Crystal record: Ni3CoSn3 (Cm)

This crystal was modelled from Ni3CuSn3 (Cm; itself made from Ni3Sn4 by substitution) by replacing Cu by Pd, then replacing Pd by Co.

Structure relaxed by PBEsol in our DFT code. Also run on that structure: the hybrid HSE06 (our DFT code) and r2SCAN (GPAW). Relaxed separately: the machine-learned potential MACE-MPA-0.

Computing times, on virtual CPUs of a shared AMD EPYC server
Method | k-points | One run
PBEsol (our DFT code) | 10×10×8 | 3.6 min on 2 CPUs
r2SCAN (GPAW) | 10×10×8 | not given
HSE06 (our DFT code) | 8×8×7 | 3.1 min on 16 CPUs
MACE-MPA-0 | n/a | under 1 s on 1 CPU
One run is the wall time to compute the 7-atom cell from scratch, at fixed geometry with those k-points, plus any analysis of its bands, orbitals and charges, which differs between methods.

HSE06 tends to make a metal's bands too wide and its moments too large, so a GGA is often nearer to measurement. The density of states is a broadened average over interpolated bands, and can be 20% or more from the value at the Fermi level itself. Bulk Ni3CoSn3 was computed with parallel spins. At its relaxed geometry under PBEsol, the lower of two antiparallel starts ends within 15 meV per magnetic atom, so the true order is left open.

The crystal is monoclinic (Cm). Its primitive cell in extended XYZ format, in Å:
7
Lattice="5.949 -1.9841 -0.266 5.949 1.9841 -0.266 -1.5288 0 4.714" pbc="T T T"
Ni 10.346 0 3.933
Ni 2.017 0 1.523
Ni 8.241 0 2.849
Co 4.081 0 2.825
Sn 6.223 0 1.041
Sn 0.813 0 3.758
Sn 9.755 0 0.799

At 0 K, MACE-MPA-0 finds no imaginary vibration in a supercell of 56 atoms.

Property | Method and value
Formation energy (eV/atom) | PBEsol gives −0.073, MACE-MPA-0 gives −0.033
Spin moment per atom (μB) | PBEsol gives 0.21, HSE06 gives 0.29, r2SCAN gives 0.26
Volume per atom (Å³) | PBEsol gives 15.67, MACE-MPA-0 gives 16.50
Bulk modulus (GPa) | MACE-MPA-0 gives 107
Density of states at E_F (states/eV per atom) | PBEsol gives 0.82, HSE06 gives 0.35, r2SCAN gives 0.55

It has no band gap in PBEsol, and the states at the Fermi level are mainly Co d and Ni d. It has none in HSE06 either. Local-orbital PBEsol in the program CP2K has no result, as it didn't converge within the allowed steps.